Relaxed structures: LaAgPt2Al2

In LaAgPt2Al2, every Al atom was replaced by Zn, In or Tl. Each began in the structure of LaAgPt2Al2, and the atoms and the lattice relaxed within its symmetry.

LaAgPt2Al2 (Cccm), relaxed in AM05 (VASP):
{"group": "Cccm", "cell": {"a": 5.686, "b": 9.605, "c": 8.071}, "sites": [["Ag", "4e", 0.25, 0.25, 0], ["Al", "8h", 0, 0.3397, 0.25], ["La", "4a", 0, 0, 0.25], ["Pt", "4d", 0, 0.5, 0], ["Pt", "4f", 0.25, 0.25, 0.5]]}

LaAgPt2Al2 (Cccm), relaxed in mBEEF (VASP):
{"group": "Cccm", "cell": {"a": 5.766, "b": 9.631, "c": 7.953}, "sites": [["Ag", "4e", 0.25, 0.25, 0], ["Al", "8h", 0, 0.3398, 0.25], ["La", "4a", 0, 0, 0.25], ["Pt", "4d", 0, 0.5, 0], ["Pt", "4f", 0.25, 0.25, 0.5]]}

LaAgPt2Al2 (Cccm), relaxed in r2SCAN+SOC (our DFT code):
{"group": "Cccm", "cell": {"a": 5.781, "b": 9.699, "c": 8.031}, "sites": [["Ag", "4e", 0.25, 0.25, 0], ["Al", "8h", 0, 0.3407, 0.25], ["La", "4a", 0, 0, 0.25], ["Pt", "4d", 0, 0.5, 0], ["Pt", "4f", 0.25, 0.25, 0.5]]}

LaAgPt2Zn2 (Cccm), relaxed in PBEsol (our DFT code):
{"group": "Cccm", "cell": {"a": 5.504, "b": 9.65, "c": 8.154}, "sites": [["Ag", "4e", 0.25, 0.25, 0], ["La", "4a", 0, 0, 0.25], ["Pt", "4d", 0, 0.5, 0], ["Pt", "4f", 0.25, 0.25, 0.5], ["Zn", "8h", 0, 0.336, 0.25]]}

LaAgPt2Zn2 (Cccm), relaxed in r2SCAN+SOC (our DFT code):
{"group": "Cccm", "cell": {"a": 5.565, "b": 9.726, "c": 8.171}, "sites": [["Ag", "4e", 0.25, 0.25, 0], ["La", "4a", 0, 0, 0.25], ["Pt", "4d", 0, 0.5, 0], ["Pt", "4f", 0.25, 0.25, 0.5], ["Zn", "8h", 0, 0.3368, 0.25]]}

LaAgPt2In2 (Cccm), unstable to distortion according to a learned potential, relaxed in PBEsol (our DFT code):
{"group": "Cccm", "cell": {"a": 5.771, "b": 9.895, "c": 8.755}, "sites": [["Ag", "4e", 0.25, 0.25, 0], ["In", "8h", 0, 0.3356, 0.25], ["La", "4a", 0, 0, 0.25], ["Pt", "4d", 0, 0.5, 0], ["Pt", "4f", 0.25, 0.25, 0.5]]}

LaAgPt2In2 (Cccm), unstable to distortion according to a learned potential, relaxed in r2SCAN+SOC (our DFT code):
{"group": "Cccm", "cell": {"a": 5.86, "b": 9.986, "c": 8.749}, "sites": [["Ag", "4e", 0.25, 0.25, 0], ["In", "8h", 0, 0.3362, 0.25], ["La", "4a", 0, 0, 0.25], ["Pt", "4d", 0, 0.5, 0], ["Pt", "4f", 0.25, 0.25, 0.5]]}

LaAgPt2Tl2 (Cccm), unstable to distortion according to a learned potential, relaxed in PBEsol (our DFT code):
{"group": "Cccm", "cell": {"a": 5.829, "b": 9.889, "c": 9.001}, "sites": [["Ag", "4e", 0.25, 0.25, 0], ["La", "4a", 0, 0, 0.25], ["Pt", "4d", 0, 0.5, 0], ["Pt", "4f", 0.25, 0.25, 0.5], ["Tl", "8h", 0, 0.3341, 0.25]]}

LaAgPt2Tl2 (Cccm), unstable to distortion according to a learned potential, relaxed in AM05 (VASP):
{"group": "Cccm", "cell": {"a": 5.824, "b": 9.883, "c": 8.999}, "sites": [["Ag", "4e", 0.25, 0.25, 0], ["La", "4a", 0, 0, 0.25], ["Pt", "4d", 0, 0.5, 0], ["Pt", "4f", 0.25, 0.25, 0.5], ["Tl", "8h", 0, 0.3342, 0.25]]}

LaAgPt2Tl2 (Cccm), unstable to distortion according to a learned potential, relaxed in mBEEF (VASP):
{"group": "Cccm", "cell": {"a": 5.923, "b": 9.901, "c": 8.911}, "sites": [["Ag", "4e", 0.25, 0.25, 0], ["La", "4a", 0, 0, 0.25], ["Pt", "4d", 0, 0.5, 0], ["Pt", "4f", 0.25, 0.25, 0.5], ["Tl", "8h", 0, 0.3345, 0.25]]}

LaAgPt2Tl2 (Cccm), unstable to distortion according to a learned potential, relaxed in r2SCAN+SOC (our DFT code):
{"group": "Cccm", "cell": {"a": 5.922, "b": 9.978, "c": 8.982}, "sites": [["Ag", "4e", 0.25, 0.25, 0], ["La", "4a", 0, 0, 0.25], ["Pt", "4d", 0, 0.5, 0], ["Pt", "4f", 0.25, 0.25, 0.5], ["Tl", "8h", 0, 0.3342, 0.25]]}

LaAgPt2Tl2 (Cccm), unstable to distortion according to a learned potential, relaxed in HSE06 (our DFT code):
{"group": "Cccm", "cell": {"a": 5.943, "b": 9.998, "c": 8.98}, "sites": [["Ag", "4e", 0.25, 0.25, 0], ["La", "4a", 0, 0, 0.25], ["Pt", "4d", 0, 0.5, 0], ["Pt", "4f", 0.25, 0.25, 0.5], ["Tl", "8h", 0, 0.3347, 0.25]]}

LaAgPt2Zn2 (Cccm), held on the lattice of LaAgPt2Al2, relaxed in r2SCAN (our DFT code):
{"group": "Cccm", "cell": {"a": 5.796, "b": 9.705, "c": 8.03}, "sites": [["Ag", "4e", 0.25, 0.25, 0], ["La", "4a", 0, 0, 0.25], ["Pt", "4d", 0, 0.5, 0], ["Pt", "4f", 0.25, 0.25, 0.5], ["Zn", "8h", 0, 0.3376, 0.25]]}

LaAgPt2Zn2 (Cccm), held on the lattice of LaAgPt2Al2, relaxed in PBEsol (our DFT code):
{"group": "Cccm", "cell": {"a": 5.698, "b": 9.63, "c": 8.059}, "sites": [["Ag", "4e", 0.25, 0.25, 0], ["La", "4a", 0, 0, 0.25], ["Pt", "4d", 0, 0.5, 0], ["Pt", "4f", 0.25, 0.25, 0.5], ["Zn", "8h", 0, 0.3369, 0.25]]}

LaAgPt2Zn2 (Cccm), held on the lattice of LaAgPt2Al2, relaxed in r2SCAN+SOC (our DFT code):
{"group": "Cccm", "cell": {"a": 5.78, "b": 9.699, "c": 8.031}, "sites": [["Ag", "4e", 0.25, 0.25, 0], ["La", "4a", 0, 0, 0.25], ["Pt", "4d", 0, 0.5, 0], ["Pt", "4f", 0.25, 0.25, 0.5], ["Zn", "8h", 0, 0.3375, 0.25]]}
